Relaxed structures: Ba2YTaO6

Films of Ba2YTaO6 with (110) faces were cut to different thicknesses. Each has the bulk's composition, and bare surfaces. The in-plane lattice was held at the bulk's, and all atoms relaxed.

Ba2YTaO6 (Fm-3m), relaxed in PBE (VASP):
{"group": "Fm-3m", "cell": {"a": 8.511}, "sites": [["Ba", "8c", 0.25, 0.25, 0.25], ["O", "24e", 0, 0, 0.2638], ["Ta", "4b", 0, 0, 0.5], ["Y", "4a", 0, 0, 0]]}

The (110) surface of Ba2YTaO6 (Fm-3m), 6.0 Å film, relaxed in PBE (VASP):
20
Lattice="6.0185 0 0 0 8.5114 0 0 0 18.8524" pbc="T T F"
O 1.471 0 6.859
O 4.547 0 6.859
Ta 3.009 0 7.908
Y 3.009 4.256 7.927
Ba 0 1.874 8.012
O 3.009 2.051 8.046
O 3.009 6.46 8.046
Ba 0 6.637 8.012
O 1.375 4.256 9.198
O 4.643 4.256 9.198
O 1.634 0 9.654
O 4.385 0 9.654
O 0 2.205 10.806
Ba 3.009 2.382 10.84
Ba 3.009 6.13 10.84
O 0 6.307 10.806
Y 0 0 10.925
Ta 0 4.256 10.945
O 1.538 4.256 11.994
O 4.48 4.256 11.994

The (110) surface of Ba2YTaO6 (Fm-3m), 9.0 Å film, relaxed in PBE (VASP):
30
Lattice="6.0185 0 0 0 8.5114 0 0 0 21.8616" pbc="T T F"
O 1.471 0 6.649
O 4.548 0 6.649
Ta 3.009 0 7.716
Ba 0 1.778 7.853
O 3.009 2.082 7.885
O 3.009 6.43 7.885
Ba 0 6.734 7.853
Y 3.009 4.256 8.164
O 1.597 0 9.374
O 4.422 0 9.374
O 1.399 4.256 9.48
O 4.62 4.256 9.48
Y 0 0 10.931
Ba 3.009 1.898 10.931
O 0 2.266 10.931
Ta 0 4.256 10.931
O 0 6.245 10.931
Ba 3.009 6.614 10.931
O 1.399 4.256 12.381
O 4.62 4.256 12.381
O 1.597 0 12.487
O 4.422 0 12.487
Y 3.009 4.256 13.697
Ba 0 1.778 14.008
O 3.009 2.082 13.977
O 3.009 6.43 13.977
Ba 0 6.734 14.008
Ta 3.009 0 14.146
O 1.471 0 15.213
O 4.548 0 15.213

The (110) surface of Ba2YTaO6 (Fm-3m), 12.0 Å film, relaxed in PBE (VASP):
40
Lattice="6.0185 0 0 0 8.5114 0 0 0 24.8708" pbc="T T F"
O 1.473 0 6.728
O 4.545 0 6.728
Ta 3.009 0 7.79
Ba 0 1.794 7.947
Ba 0 6.718 7.947
O 3.009 2.065 7.965
O 3.009 6.446 7.965
Y 3.009 4.256 8.066
O 1.377 4.256 9.351
O 4.641 4.256 9.351
O 1.605 0 9.483
O 4.414 0 9.483
Ba 3.009 2.018 10.863
O 0 2.253 10.882
Ta 0 4.256 10.887
O 0 6.258 10.882
Ba 3.009 6.494 10.863
Y 0 0 11.01
O 1.442 4.256 12.224
O 4.576 4.256 12.224
O 1.567 0 12.647
O 4.451 0 12.647
Y 3.009 4.256 13.86
Ta 3.009 0 13.984
O 3.009 2.002 13.988
Ba 0 2.238 14.007
Ba 0 6.273 14.007
O 3.009 6.509 13.988
O 1.404 4.256 15.388
O 4.614 4.256 15.388
O 1.632 0 15.52
O 4.387 0 15.52
Y 0 0 16.805
O 0 2.19 16.905
Ba 3.009 2.462 16.924
Ba 3.009 6.049 16.924
O 0 6.321 16.905
Ta 0 4.256 17.081
O 1.536 4.256 18.142
O 4.482 4.256 18.142
